Relaxed structures: Rb4IrO4

Films of Rb4IrO4 with (100) faces were cut to different thicknesses. Each has the bulk's composition, and bare surfaces. Indices refer to the conventional cell of the ordered crystal (I4/m). The in-plane lattice was held at the bulk's, and all atoms relaxed.

The (100) surface of Rb4IrO4 (I4/m), 4.1 Å film, spin-polarized, not the ground state, relaxed in HSE06:
9
Lattice="8.3233 0 0 0 5.6259 0 0 0 16.6621" pbc="T T F"
Rb 3.436 0 6.433
O 4.747 2.813 6.524
Rb 7.305 2.813 6.751
O 2.346 2.813 7.713
Ir 4.162 2.813 8.331
O 5.977 2.813 8.949
Rb 1.019 2.813 9.911
O 3.576 2.813 10.138
Rb 4.887 0 10.23

The (100) surface of Rb4IrO4 (I4/m), 4.1 Å film, spin-polarized, not the ground state, relaxed in PBEsol:
9
Lattice="8.1561 0 0 0 5.5818 0 0 0 16.6621" pbc="T T F"
Rb 3.362 0 6.455
O 4.657 2.791 6.525
Rb 7.227 2.791 6.738
O 2.263 2.791 7.722
Ir 4.078 2.791 8.331
O 5.893 2.791 8.94
Rb 0.929 2.791 9.924
O 3.499 2.791 10.137
Rb 4.794 0 10.207

The (100) surface of Rb4IrO4 (I4/m), 4.1 Å film, spin-polarized, not the ground state, relaxed in r2SCAN:
9
Lattice="8.1973 0 0 0 5.6237 0 0 0 16.6621" pbc="T T F"
Rb 3.408 0 6.437
O 4.703 2.812 6.52
Rb 7.295 2.812 6.756
O 2.273 2.812 7.692
Ir 4.099 2.812 8.331
O 5.924 2.812 8.97
Rb 0.903 2.812 9.906
O 3.494 2.812 10.142
Rb 4.789 0 10.225

The (100) surface of Rb4IrO4 (I4/m), 8.2 Å film, spin-polarized, not the ground state, relaxed in HSE06:
18
Lattice="8.3233 0 0 0 5.6259 0 0 0 20.7401" pbc="T T F"
O 4.877 2.813 6.347
Rb 3.461 0 6.377
Rb 7.452 2.813 6.493
O 2.497 2.813 7.571
Ir 4.297 2.813 8.152
O 6.158 2.813 8.718
Rb 6.498 0 9.313
Rb 1.039 2.813 9.886
O 3.748 2.813 9.977
O 0.414 0 10.764
Rb 3.123 0 10.854
Rb 5.987 2.813 11.427
O 6.327 0 12.022
Ir 8.188 0 12.588
O 1.665 0 13.17
Rb 5.033 0 14.248
O 7.608 0 14.393
Rb 0.701 2.813 14.363

The (100) surface of Rb4IrO4 (I4/m), 8.2 Å film, spin-polarized, not the ground state, relaxed in PBEsol:
18
Lattice="8.1561 0 0 0 5.5818 0 0 0 20.7401" pbc="T T F"
Rb 3.41 0 6.42
O 4.809 2.791 6.393
Rb 7.403 2.791 6.537
O 2.418 2.791 7.615
Ir 4.226 2.791 8.196
O 6.084 2.791 8.771
Rb 6.359 0 9.281
Rb 0.986 2.791 9.922
O 3.665 2.791 10.025
O 0.413 0 10.715
Rb 3.092 0 10.818
Rb 5.875 2.791 11.459
O 6.15 0 11.969
Ir 8.008 0 12.544
O 1.66 0 13.125
Rb 4.831 0 14.203
O 7.426 0 14.347
Rb 0.668 2.791 14.32

The (100) surface of Rb4IrO4 (I4/m), 8.2 Å film, spin-polarized, not the ground state, relaxed in r2SCAN:
18
Lattice="8.1973 0 0 0 5.6237 0 0 0 20.7401" pbc="T T F"
Rb 3.463 0 6.382
O 4.871 2.812 6.365
Rb 7.514 2.812 6.562
O 2.445 2.812 7.565
Ir 4.259 2.812 8.169
O 6.121 2.812 8.762
Rb 6.385 0 9.275
Rb 0.985 2.812 9.932
O 3.687 2.812 9.999
O 0.411 0 10.741
Rb 3.113 0 10.808
Rb 5.911 2.812 11.465
O 6.175 0 11.978
Ir 8.037 0 12.571
O 1.653 0 13.175
Rb 4.782 0 14.179
O 7.425 0 14.375
Rb 0.636 2.812 14.358

The (100) surface of Rb4IrO4 (I4/m), 12.2 Å film, spin-polarized, not the ground state, relaxed in HSE06:
27
Lattice="8.3233 0 0 0 5.6259 0 0 0 24.8182" pbc="T T F"
Rb 3.482 0 6.319
O 4.897 2.813 6.319
Rb 7.459 2.813 6.467
O 2.51 2.813 7.513
Ir 4.303 2.813 8.121
O 6.154 2.813 8.703
Rb 6.558 0 9.227
Rb 0.985 2.813 9.765
O 3.73 2.813 9.941
O 0.513 0 10.577
Rb 3.212 0 10.57
Rb 5.953 2.813 11.499
O 6.48 0 11.902
Ir 0 0 12.409
O 1.843 0 12.916
Rb 2.37 2.813 13.319
Rb 5.111 0 14.249
O 7.811 0 14.241
O 4.594 2.813 14.877
Rb 7.338 2.813 15.053
Rb 1.765 0 15.591
O 2.17 2.813 16.115
Ir 4.02 2.813 16.697
O 5.813 2.813 17.305
Rb 0.864 2.813 18.351
Rb 4.841 0 18.499
O 3.426 2.813 18.499

The (100) surface of Rb4IrO4 (I4/m), 12.2 Å film, spin-polarized, not the ground state, relaxed in PBEsol:
27
Lattice="8.1561 0 0 0 5.5818 0 0 0 24.8182" pbc="T T F"
Rb 3.425 0 6.421
O 4.828 2.791 6.424
Rb 7.405 2.791 6.548
O 2.434 2.791 7.612
Ir 4.234 2.791 8.224
O 6.083 2.791 8.812
Rb 6.444 0 9.226
Rb 0.927 2.791 9.83
O 3.644 2.791 10.051
O 0.536 0 10.579
Rb 3.206 0 10.596
Rb 5.844 2.791 11.581
O 6.312 0 11.88
Ir 0 0 12.409
O 1.844 0 12.938
Rb 2.312 2.791 13.237
Rb 4.95 0 14.222
O 7.62 0 14.239
O 4.512 2.791 14.767
Rb 7.23 2.791 14.988
Rb 1.712 0 15.593
O 2.073 2.791 16.006
Ir 3.922 2.791 16.594
O 5.722 2.791 17.206
Rb 0.751 2.791 18.27
Rb 4.731 0 18.397
O 3.328 2.791 18.394

The (100) surface of Rb4IrO4 (I4/m), 12.2 Å film, spin-polarized, not the ground state, relaxed in r2SCAN:
27
Lattice="8.1973 0 0 0 5.6237 0 0 0 24.8182" pbc="T T F"
Rb 3.452 0 6.388
O 4.873 2.812 6.395
Rb 7.491 2.812 6.578
O 2.443 2.812 7.56
Ir 4.247 2.812 8.196
O 6.097 2.812 8.806
Rb 6.456 0 9.216
Rb 0.91 2.812 9.837
O 3.647 2.812 10.022
O 0.528 0 10.571
Rb 3.227 0 10.579
Rb 5.85 2.812 11.604
O 6.345 0 11.887
Ir 0 0 12.409
O 1.852 0 12.931
Rb 2.347 2.812 13.214
Rb 4.97 0 14.239
O 7.669 0 14.247
O 4.55 2.812 14.797
Rb 7.287 2.812 14.981
Rb 1.741 0 15.602
O 2.1 2.812 16.013
Ir 3.95 2.812 16.622
O 5.755 2.812 17.258
Rb 0.707 2.812 18.24
Rb 4.745 0 18.43
O 3.324 2.812 18.423

The (100) surface of Rb4IrO4 (I4/m), 16.3 Å film, spin-polarized, not the ground state, relaxed in HSE06:
36
Lattice="8.3233 0 0 0 5.6259 0 0 0 28.8962" pbc="T T F"
Rb 3.461 0 6.294
O 4.872 2.813 6.294
Rb 7.433 2.813 6.437
O 2.488 2.813 7.491
Ir 4.281 2.813 8.097
O 6.132 2.813 8.675
Rb 6.575 0 9.194
Rb 0.963 2.813 9.741
O 3.708 2.813 9.917
Rb 3.206 0 10.538
O 0.527 0 10.564
Rb 5.931 2.813 11.478
O 6.489 0 11.851
Ir 0 0 12.393
O 1.833 0 12.92
Rb 2.423 2.813 13.223
Rb 5.017 0 14.093
O 7.78 0 14.221
O 4.705 2.813 14.675
Rb 7.468 2.813 14.804
Rb 1.739 0 15.673
O 2.328 2.813 15.976
Ir 4.162 2.813 16.503
O 5.996 2.813 17.045
Rb 6.554 0 17.419
O 3.635 2.813 18.333
Rb 0.956 2.813 18.358
O 0.453 0 18.979
Rb 3.198 0 19.156
Rb 5.91 2.813 19.702
O 6.353 0 20.221
Ir 8.204 0 20.799
O 1.674 0 21.405
Rb 5.052 0 22.459
O 7.613 0 22.603
Rb 0.701 2.813 22.602

The (100) surface of Rb4IrO4 (I4/m), 16.3 Å film, spin-polarized, not the ground state, relaxed in PBEsol:
36
Lattice="8.1561 0 0 0 5.5818 0 0 0 28.8962" pbc="T T F"
Rb 3.4 0 6.432
O 4.793 2.791 6.447
Rb 7.367 2.791 6.542
O 2.41 2.791 7.646
Ir 4.211 2.791 8.249
O 6.064 2.791 8.826
Rb 6.461 0 9.236
Rb 0.901 2.791 9.845
O 3.627 2.791 10.081
O 0.546 0 10.623
Rb 3.193 0 10.597
Rb 5.838 2.791 11.594
O 6.322 0 11.882
Ir 8.154 0 12.448
O 1.834 0 12.993
Rb 2.384 2.791 13.171
Rb 4.848 0 14.094
O 7.589 0 14.278
O 4.645 2.791 14.618
Rb 7.386 2.791 14.802
Rb 1.694 0 15.726
O 2.244 2.791 15.903
Ir 4.08 2.791 16.448
O 5.912 2.791 17.014
Rb 6.396 0 17.302
Rb 0.885 2.791 18.299
O 3.532 2.791 18.273
O 0.451 0 18.815
Rb 3.177 0 19.052
Rb 5.773 2.791 19.66
O 6.17 0 20.07
Ir 8.023 0 20.647
O 1.668 0 21.25
Rb 4.867 0 22.355
O 7.441 0 22.45
Rb 0.678 2.791 22.465

The (100) surface of Rb4IrO4 (I4/m), 16.3 Å film, spin-polarized, not the ground state, relaxed in r2SCAN:
36
Lattice="8.1973 0 0 0 5.6237 0 0 0 28.8962" pbc="T T F"
Rb 3.438 0 6.405
O 4.855 2.812 6.404
Rb 7.471 2.812 6.577
O 2.428 2.812 7.571
Ir 4.234 2.812 8.206
O 6.084 2.812 8.81
Rb 6.479 0 9.219
Rb 0.893 2.812 9.842
O 3.634 2.812 10.032
O 0.544 0 10.606
Rb 3.223 0 10.593
Rb 5.845 2.812 11.619
O 6.351 0 11.871
Ir 8.19 0 12.439
O 1.833 0 12.988
Rb 2.402 2.812 13.148
Rb 4.844 0 14.092
O 7.62 0 14.272
O 4.676 2.812 14.625
Rb 7.452 2.812 14.804
Rb 1.696 0 15.748
O 2.266 2.812 15.908
Ir 4.106 2.812 16.457
O 5.945 2.812 17.025
Rb 6.451 0 17.278
Rb 0.875 2.812 18.303
O 3.554 2.812 18.29
O 0.465 0 18.864
Rb 3.206 0 19.054
Rb 5.817 2.812 19.677
O 6.212 0 20.086
Ir 8.062 0 20.69
O 1.671 0 21.325
Rb 4.825 0 22.319
O 7.441 0 22.493
Rb 0.661 2.812 22.492
